Relaxed structures: BaPbZr2O6

Biaxial strain was applied to BaPbZr2O6 in the (100) plane. Positive strain is tensile. Indices refer to the conventional cell of the ordered crystal (Cm). On the cubic axes of the simpler crystal in which Ba and Pb aren't told apart, (100) is of the type {110}. The atoms and the rest of the lattice relaxed, so that the only stress is the imposed one.

BaPbZr2O6 (Cm), relaxed in PBEsol (VASP):
{"group": "Cm", "cell": {"a": 5.947, "b": 5.881, "c": 8.328, "beta": 90.18}, "sites": [["Ba", "2a", 0.4954, 0.5, 0.0044], ["O", "2a", 0.0122, 0.5, 0.9956], ["O", "2a", 0.0384, 0.5, 0.497], ["O", "4b", 0.267, 0.2577, 0.2401], ["O", "4b", 0.2738, 0.2625, 0.7443], ["Pb", "2a", 0.4354, 0.5, 0.5071], ["Zr", "2a", 0.4973, 0, 0.2494], ["Zr", "2a", 0.4976, 0, 0.7488]]}

BaPbZr2O6 (Cm), -0.75% biaxial strain in the (100) plane, relaxed in PBEsol (VASP):
{"group": "Cm", "cell": {"a": 5.986, "b": 5.837, "c": 8.266, "beta": 90.0}, "sites": [["Ba", "2a", 0.4947, 0.5, 0.003], ["O", "2a", 0.0146, 0.5, 0.0029], ["O", "2a", 0.0401, 0.5, 0.5029], ["O", "4b", 0.2701, 0.26, 0.2511], ["O", "4b", 0.2702, 0.26, 0.7546], ["Pb", "2a", 0.4343, 0.5, 0.503], ["Zr", "2a", 0.4967, 0, 0.7525], ["Zr", "2a", 0.4967, 0, 0.2533]]}

BaPbZr2O6 (Cm), -1.5% biaxial strain in the (100) plane, relaxed in PBEsol (VASP):
{"group": "Amm2", "cell": {"a": 8.204, "b": 5.793, "c": 6.024}, "sites": [["Ba", "2a", 0, 0, 0.9941], ["O", "2a", 0, 0, 0.5173], ["O", "2b", 0.5, 0, 0.5421], ["O", "8f", 0.2483, 0.2405, 0.7695], ["Pb", "2b", 0.5, 0, 0.934], ["Zr", "4c", 0.2506, 0, 0.4961]]}

BaPbZr2O6 (Cm), -2.25% biaxial strain in the (100) plane, relaxed in PBEsol (VASP):
{"group": "Cm", "cell": {"a": 6.064, "b": 5.749, "c": 8.141, "beta": 90.01}, "sites": [["Ba", "2a", 0.4933, 0.5, 0.0029], ["O", "2a", 0.0203, 0.5, 0.0029], ["O", "2a", 0.0445, 0.5, 0.5029], ["O", "4b", 0.2688, 0.2589, 0.7545], ["O", "4b", 0.2689, 0.259, 0.2513], ["Pb", "2a", 0.4337, 0.5, 0.5029], ["Zr", "2a", 0.4953, 0, 0.7521], ["Zr", "2a", 0.4954, 0, 0.2536]]}

BaPbZr2O6 (Cm), -2.25% biaxial strain in the (100) plane, other dimensions held, relaxed in PBEsol (VASP):
{"group": "Cm", "cell": {"a": 5.947, "b": 5.749, "c": 8.141, "beta": 90.18}, "sites": [["Ba", "2a", 0.4959, 0.5, 0.9974], ["O", "2a", 0.0164, 0.5, 0.997], ["O", "2a", 0.0425, 0.5, 0.4971], ["O", "4b", 0.2675, 0.2599, 0.7485], ["O", "4b", 0.2678, 0.2598, 0.2455], ["Pb", "2a", 0.4409, 0.5, 0.4976], ["Zr", "2a", 0.4955, 0, 0.7461], ["Zr", "2a", 0.4959, 0, 0.248]]}
